Relaxed structures: CuAlF6

Biaxial strain was applied to CuAlF6 in the (0001) plane. Positive strain is tensile. The atoms and the rest of the lattice relaxed, so that the only stress is the imposed one.

CuAlF6 (P-3), spin-polarized, relaxed in PBEsol (GPAW) (doubtful):
{"group": "P-3", "cell": {"a": 4.894, "c": 12.88}, "sites": [["Al", "1b", 0, 0, 0.5], ["Al", "2d", "1/3", "2/3", 0.3376], ["Cu", "1a", 0, 0, 0], ["Cu", "2d", "1/3", "2/3", 0.8281], ["F", "6g", 0.0088, 0.3836, 0.2566], ["F", "6g", 0.0452, 0.3344, 0.9147], ["F", "6g", 0.0695, 0.7354, 0.4191]]}

CuAlF6 (P-3), -0.8% biaxial strain in the (0001) plane, spin-polarized, relaxed in PBEsol (GPAW) (doubtful):
{"group": "P-3", "cell": {"a": 4.855, "c": 12.939}, "sites": [["Al", "1a", 0, 0, 0], ["Al", "2d", "1/3", "2/3", 0.8377], ["Cu", "1b", 0, 0, 0.5], ["Cu", "2d", "1/3", "2/3", 0.3279], ["F", "6g", 0.0086, 0.6295, 0.7569], ["F", "6g", 0.0413, 0.7069, 0.4146], ["F", "6g", 0.0646, 0.3341, 0.9191]]}

CuAlF6 (P-3), -1.6% biaxial strain in the (0001) plane, spin-polarized, relaxed in PBEsol (GPAW) (doubtful):
{"group": "P-3", "cell": {"a": 4.816, "c": 12.996}, "sites": [["Al", "1a", 0, 0, 0], ["Al", "2d", "1/3", "2/3", 0.8377], ["Cu", "1b", 0, 0, 0.5], ["Cu", "2d", "1/3", "2/3", 0.3279], ["F", "6g", 0.0085, 0.6336, 0.757], ["F", "6g", 0.0367, 0.7023, 0.4145], ["F", "6g", 0.0598, 0.3341, 0.9192]]}

CuAlF6 (P-3), -2.4% biaxial strain in the (0001) plane, spin-polarized, relaxed in PBEsol (GPAW) (doubtful):
{"group": "P-3", "cell": {"a": 4.777, "c": 13.057}, "sites": [["Al", "1b", 0, 0, 0.5], ["Al", "2d", "1/3", "2/3", 0.3378], ["Cu", "1a", 0, 0, 0], ["Cu", "2d", "1/3", "2/3", 0.8278], ["F", "6g", 0.0084, 0.3707, 0.2572], ["F", "6g", 0.0326, 0.3344, 0.9145], ["F", "6g", 0.0551, 0.7211, 0.4192]]}

CuAlF6 (P-3), -2.4% biaxial strain in the (0001) plane, other dimensions held, spin-polarized, relaxed in PBEsol (GPAW) (doubtful):
{"group": "P-3", "cell": {"a": 4.777, "c": 12.879}, "sites": [["Al", "1b", 0, 0, 0.5], ["Al", "2d", "1/3", "2/3", 0.3374], ["Cu", "1a", 0, 0, 0], ["Cu", "2d", "1/3", "2/3", 0.8281], ["F", "6g", 0.0088, 0.3682, 0.2567], ["F", "6g", 0.0294, 0.3344, 0.9147], ["F", "6g", 0.0527, 0.7186, 0.419]]}
